Relaxed structures: InGaSe2

In InGaSe2, every Ga atom was replaced by Sc, Sb or Tl. Each began in the structure of InGaSe2, and the atoms and the lattice relaxed within its symmetry.

InTlSe2 (I4/mcm), unstable to distortion according to a learned potential, relaxed in LDA (VASP):
{"group": "I4/mcm", "cell": {"a": 7.558, "c": 6.925}, "sites": [["In", "4a", 0, 0, 0.25], ["Se", "8h", 0.1975, 0.3025, 0], ["Tl", "4b", 0, 0.5, 0.25]]}

InScSe2 (I4/mcm), held on the lattice of InGaSe2, relaxed in LDA (VASP):
{"group": "I4/mcm", "cell": {"a": 7.799, "c": 6.216}, "sites": [["In", "4a", 0, 0, 0.25], ["Sc", "4b", 0, 0.5, 0.25], ["Se", "8h", 0.1808, 0.3192, 0.5]]}
